NaCoAs3O9 (Cc)

The starting structure is that of KMgP3O9 (P-6c2), with Mg replaced by Co, P replaced by As, and K replaced by Na.

VASP relaxed the atoms and the lattice in PBE+U, with PBE PAW potentials (O, Na_pv, Co, As), a 520 eV cutoff, Gaussian smearing of 0.05 eV, U = 3.32 eV on Co d and 4×4×2 k-points along the computed cell's own vectors. r2SCAN was run once at that geometry, with no U, from the same starting spins. The spins are collinear and spin–orbit coupling is left out, so no moment has an orbital part. An atom's moment is the part within a sphere round it, so the atoms' moments needn't add up to the cell's. In a test, such moments on V to Ni lay typically 0.2 to 0.4 μB from measured ordered moments. In a test, a search of spin orders like the one below ended with antiparallel spins for three in four known antiferromagnets, and with parallel ones for seven in eight ferromagnets.

Computing times, on virtual CPUs of a shared Intel Xeon server
Method | k-points | Work | Runs | Total CPU time
PBE+U (VASP) | 4×4×2 | 1 cell of 28 atoms, relaxed | 29 | 28 h
r2SCAN (VASP) | 4×4×2 | 1 cell of 28 atoms, fixed geometry | 1 | 3 h
A total includes any relaxation, mostly from another method's geometry, and further runs for band edges, spin states, other properties or references, whose cells and meshes can differ.

The PBE+U formation energy is against the pure elements, each relaxed by the same method but with no U on Co. It includes the fitted corrections of Wang et al. (2021) that the Materials Project uses: −0.687 eV for each O and −1.638 eV for each Co. In a test on known compounds, such values lay typically 0.05 eV per atom from measured enthalpies, and over 0.18 in one case of ten. It doesn't show whether the crystal is stable against other compounds.

The crystal is monoclinic (Cc). Its 28-atom cell in POSCAR format:
NaCoAs3O9
1.0
7.078 0 0
-3.539 5.8404 0.1288
0 0.2226 10.2728
O Na Co As
18 2 2 6
Direct
0.3955 0.3278 0.6005
0.7041 0.568 0.359
0.7073 0.1637 0.6534
0.9445 0.6213 0.5816
0.6311 0.0337 0.9228
0.8638 0.568 0.859
0.3871 0.2917 0.8868
0.9323 0.3278 0.1005
0.4564 0.1637 0.1534
0.4026 0.0337 0.4228
0.6013 0.8688 0.2493
0.2779 0.3967 0.2606
0.1462 0.7273 0.2331
0.1189 0.3967 0.7606
0.2674 0.8688 0.7493
0.5811 0.7273 0.7331
0.6767 0.6213 0.0816
0.9046 0.2917 0.3868
0.0705 0.0154 0.4966
0.9449 0.0154 0.9966
0.6671 0.3341 0.4994
0.6671 0.3341 0.9994
0.3853 0.4252 0.7466
0.4135 0.9636 0.2688
0.0398 0.4252 0.2466
0.5674 0.5906 0.232
0.5501 0.9636 0.7688
0.0232 0.5906 0.732

Spin moments in μB, in the same order of atoms:
PBE+U: 0.02 0.03 0.02 0.03 0.03 0.03 0.02 0.02 0.02 0.03 0.00 0.00 0.00 0.00 0.00 0.00 0.03 0.02 0.00 0.00 2.75 2.75 0.01 0.01 0.01 0.01 0.01 0.01
r2SCAN: 0.03 0.03 0.03 0.03 0.04 0.03 0.02 0.03 0.03 0.04 0.00 0.00 0.01 0.00 0.00 0.01 0.03 0.02 0.00 0.00 2.72 2.72 0.01 0.01 0.01 0.01 0.01 0.01

Net spin moment of the 28-atom cell: PBE+U gives 6.00 μB, r2SCAN gives 6.01 μB
Formation energy: PBE+U gives −1.669 eV/atom
Volume: PBE+U gives 15.16 Å³ per atom

In PBE+U the state given has parallel spins, and a gap at the computed k-points. Its spins started with sizes of 4 μB on Co. The crystal was first relaxed from a start with parallel spins, and one other pattern of signs was then tried at that geometry. The first state was taken further. The other had antiparallel spins that cancel, and lay 46 meV per atom of Co above it. An order that wasn't tried may lie lower. While the symmetry was kept, the lowest of these states had partly filled d levels and no gap. So it was relaxed again with no symmetry, which lets the d orbitals fill otherwise. That lowered it by 58 meV per atom, and gave the structure and values here. The orders weren't compared again. Any distortions of under 0.02 Å were then averaged out. The crystal started in the space group P-6c2 and ended in Cc. That change may belong to this one state at 0 K, and need not be seen in a sample.